Crystal record: Ba6Zn6Ge3Sn2Si (P-62m)

Ba6Zn6Ge3Sn2Si was built from Ba2Zn2GeSn (P-6m2) by replacing 33.3% of the Sn by Si in an ordered pattern.

VASP relaxed the cell in r2SCAN, with PBE PAW potentials (Si, Zn, Ge_d, Sn_d, Ba_sv_GW), a 520 eV cutoff, Gaussian smearing of 0.1 eV. That geometry also served for SOGGA (VASP). A copy was also relaxed with PBEsol (GPAW) and the machine-learned potential PET-MAD-S 1.6.

Computing times, on virtual CPUs of a shared Intel Xeon server
Method | k-points | One run
r2SCAN (VASP) | 5×5×4 | not given
r2SCAN (GPAW) | 5×5×4 | 31 min on 8 CPUs
PBEsol (GPAW) | 5×5×4 | 11 min on 8 CPUs
SOGGA (VASP) | 5×5×4 | not given
PET-MAD-S 1.6 | n/a | under 1 s on 1 CPU
One run is the wall time to compute the 18-atom cell from scratch, at fixed geometry with those k-points, plus any analysis of its bands, orbitals and charges, which differs between methods.

SOGGA is a GGA for solids, which keeps the gradient expansion to second order. The density of states is a broadened average over interpolated bands, and can be 20% or more from the value at the Fermi level itself.

The crystal is hexagonal, P-62m (No. 189), with a = 7.796 Å, c = 9.875 Å. Its sites are Zn 1a (0, 0, 0), 2c (1/3, 2/3, 0), 3g (0, 0.6871, 1/2); Ge 3f (0, 0.6665, 0); Si 1b (0, 0, 1/2); Sn 2d (1/3, 2/3, 1/2); Ba 6i (0, 0.3311, 0.243).

At 0 K, PET-MAD-S 1.6 finds no imaginary vibration in a supercell of 72 atoms. Its r2SCAN energy of mixing from Ba2Zn2GeSn and Ba2Zn2GeSi in the P-6m2 structure is −4 meV/atom.

Method | Formation energy (eV/atom) | Volume per atom (Å³) | Bulk modulus (GPa) | Density of states within 0.4 eV of E_F (states/eV per atom)
r2SCAN | −0.581 | 28.87 | n/a | 0.29
PBEsol | −0.484 | 27.95 | n/a | 0.42
PET-MAD-S 1.6 | −0.603 | 28.67 | 45 | n/a
SOGGA | n/a | n/a | n/a | 0.42

It has no band gap in r2SCAN.